GdMnCo4 (F-43m)

GdMnCo4 was modelled from YMnCo4 (F-43m) by replacing Y by Gd.

How was it computed?
We optimised the atoms and lattice with plane-wave PBEsol in our DFT code, keeping the symmetry. We then ran LDA+U+SOC (VASP; U = 6 eV on Gd f, U = 6 eV on Er f) on the result. For comparison we relaxed it with the hybrid HSE06 (our DFT code).

Computing times, on virtual CPUs of a shared Intel Xeon server
Method | k-points | One run
PBEsol (our DFT code) | 9×9×9 | 2.3 min on 1 CPU
LDA+U+SOC (VASP) | 9×9×9 | not given
r2SCAN (our DFT code) | 9×9×9 | 2.6 min on 1 CPU
OFR2 (VASP) | 9×9×9 | not given
HSE06 (our DFT code) | 7×7×7 | 2.6 min on 12 CPUs
PBEsol+DMFT (w2dynamics) | 16×16×16 | not given
One run is the wall time to compute the 6-atom cell from scratch, at fixed geometry with those k-points, plus any analysis of its bands, orbitals and charges, which differs between methods. DMFT's k-points and times are for primitive cells, which can have fewer atoms, and one run covers its bands and all the iterations of its loop.

The formation energy's elemental references include antiferromagnetic fcc Mn. PBEsol: Without U the 4f levels lie too near the Fermi level. HSE06: An open 4f shell can settle in one of several states, which need not be the lowest. LDA+U+SOC: An open 4f shell can settle in one of several states; the spins' axis needn't be the easy one; the orbital moments and any gap depend on which of an open shell's states the run finds, which needn't be the lowest. HSE06 tends to make a metal's bands too wide and its moments too large, so a GGA is often nearer to measurement. The density of states is a broadened average over interpolated bands, and can be 20% or more from the value at the Fermi level itself. Bulk GdMnCo4 was computed with parallel spins. At its relaxed geometry under PBEsol, the lower of two antiparallel starts ends about 30 meV per magnetic atom lower, so the moment, gap and stability given are not the ground state's.

Where are the atoms?
The crystal is cubic (F-43m). Its primitive cell in POSCAR format:
GdMnCo4
1.0
0 3.4262 3.4262
3.4262 0 3.4262
3.4262 3.4262 0
Mn Co Gd
1 4 1
Direct
0.75 0.75 0.75
0.376 0.8719 0.376
0.376 0.376 0.8719
0.376 0.376 0.376
0.8719 0.376 0.376
0 0 0

What does the calculation predict?
Property | PBEsol | HSE06 | LDA+U+SOC
Formation energy (eV/atom) | −0.001 | −0.088 | n/a
Spin moment per atom (μB) | 2.72 | 2.94 | 2.63
Volume per atom (Å³) | 13.41 | 14.84 | n/a
Density of states at E_F (states/eV per atom) | 1.23 | 0.38 | 1.46

It has no band gap in PBEsol, and the states at the Fermi level are mainly Co d. It has none in HSE06 either. Dynamical mean-field theory (PBEsol+DMFT in w2dynamics; U = 7.3 eV and J = 0.88 eV on Co d; U = 6 eV and J = 0.76 eV on Mn d; no 4f states) describes the paramagnet at 600 K. Such results depend on U and J. The paramagnet is a metal whose carriers scatter off the localised d electrons of Mn, so no mass enhancement is given. It has unscreened d moments of up to 3.8 μB.

What is known of its stability?
At 0 K, PBEsol finds no imaginary vibration at the zone centre.